Mg5SSe4 (R3m)

This crystal was modelled from Hg5SSe4 (R3m; itself made from Cd5STe4 by substitution) by replacing Hg by Mg.

Method
Structure relaxed by PBEsol in the program VASP. Relaxed separately: the machine-learned potential PET-OMat-S.

Computing times, on virtual CPUs of a shared server
Method | k-points | One run
PBEsol (VASP) | 8×8×8 | 3.8 min on 1 CPU
PET-OMat-S | n/a | under 1 s on 1 CPU
One run is the wall time to compute the 10-atom cell from scratch, at fixed geometry with those k-points, plus any analysis of its bands, orbitals and charges, which differs between methods.

The formation energy's elemental references include the S8 molecule.

Structure
The crystal is trigonal (R3m). Its primitive cell in extended XYZ format, in Å:
10
Lattice="0 -3.5982 -2.0774 0 3.5982 -2.0774 16.9851 1.1994 2.0774" pbc="T T T"
S 14.418 1.199 -2.077
Se 11.136 2.399 0
Se 7.679 0 0
Se 4.223 1.199 -2.077
Se 0.768 -1.199 -2.077
Mg 16.863 1.199 -2.077
Mg 13.705 2.399 0
Mg 10.249 0 0
Mg 6.793 1.199 -2.077
Mg 3.337 -1.199 -2.077

Properties
Property | Method and value
Band gap (eV) | PBEsol gives 2.53
Formation energy (eV/atom) | PBEsol gives −1.249, PET-OMat-S gives −1.278
Volume per atom (Å³) | PBEsol gives 25.39, PET-OMat-S gives 26.17
Bulk modulus (GPa) | PET-OMat-S gives 46
Harmonic-mean electron mass (m_e) | PBEsol gives 0.200
Harmonic-mean hole mass (m_e) | PBEsol gives 0.60

In PBEsol the gap is direct; the valence edge is mainly Se p; the conduction edge is mainly Se s and Mg s.

Stability
At 0 K, PET-OMat-S finds no imaginary vibration in a supercell of 40 atoms.